Computed properties of Nb2MoIrO8 (Imm2)

This crystal was derived from Nb2RuIrO8 (Imm2; itself made from IrO2 by substitution) by replacing Ru by Mo.

Method
The geometry is from r2SCAN (VASP, 520 eV cutoff) under symmetry constraints. Values from PBEsol (VASP) and the machine-learned potential PET-OMat-S follow a separate relaxation.

Computing times, on virtual CPUs of a shared AMD EPYC server
Method | k-points | One run
r2SCAN (VASP) | 7×7×7 | not given
r2SCAN (GPAW) | 7×7×7 | 11 min on 8 CPUs
PBEsol (VASP) | 7×7×7 | not given
LAK (VASP) | 7×7×7 | not given
MS1 (VASP) | 7×7×7 | not given
r2SCAN+SOC (VASP) | 7×7×7 | not given
HSE06 (VASP) | 6×6×6 | not given
sX-LDA (VASP) | 4×4×4 | not given
PET-OMat-S | n/a | under 1 s on 1 CPU
PBEsol+DMFT (w2dynamics) | 8×8×8 | not given
One run is the wall time to compute the 12-atom cell from scratch, at fixed geometry with those k-points, plus any analysis of its bands, orbitals and charges, which differs between methods. HSE06 (VASP) takes its exact exchange from every second k-point along each axis. DMFT's k-points and times are for primitive cells, which can have fewer atoms, and one run covers its bands and all the iterations of its loop.

r2SCAN tends to overstate a metal's moments. r2SCAN often misses the gap of magnetic compounds like this one. The spins were started parallel, and another order may lie lower. A review of the runs doubts the band gap from r2SCAN (VASP), as a threshold in the analysis may have set a very small gap to zero, or decided whether a gap counts as direct.

Structure
data_Nb2MoIrO8
_symmetry_space_group_name_H-M 'Imm2'
_symmetry_Int_Tables_number 44
_cell_length_a 6.871
_cell_length_b 6.91
_cell_length_c 5.778
_cell_angle_alpha 90
_cell_angle_beta 90
_cell_angle_gamma 90
loop_
_atom_site_label
_atom_site_fract_x
_atom_site_fract_y
_atom_site_fract_z
O1 0 0.2911 0.9992
O2 0.2153 0 0.7594
O3 0 0.2878 0.5043
O4 0.2018 0 0.2479
Nb1 0 0 0.9824
Nb2 0.5 0 0.2265
Mo1 0 0.5 0.2594
Ir1 0 0 0.5103

Properties
Property | Method and value
Formation energy (eV/atom) | r2SCAN gives −2.235, PBEsol gives −2.099
Spin moment per atom (μB) | r2SCAN gives 0.08, PBEsol gives 0.08
Volume per atom (Å³) | r2SCAN gives 11.43, PBEsol gives 11.25, PET-OMat-S gives 12.13
Bulk modulus (GPa) | PET-OMat-S gives 203

It has no band gap in r2SCAN, and the states at the Fermi level are mainly Mo d and Nb d. Dynamical mean-field theory (PBEsol+DMFT in w2dynamics; U = 3.7 eV and J = 0.53 eV on Mo d; U = 3.1 eV and J = 0.48 eV on Nb d; a static U of 8 eV on O p) describes the paramagnet at 600 K. Such results depend on U and J, and some true Mott insulators stay metals. The paramagnet is a bad metal, in which d electrons of Mo scatter too strongly to form quasiparticles, so it has no mass enhancement. It has unscreened d moments of up to 0.9 μB.

Stability
At 0 K, PET-OMat-S finds no imaginary vibration at the zone centre.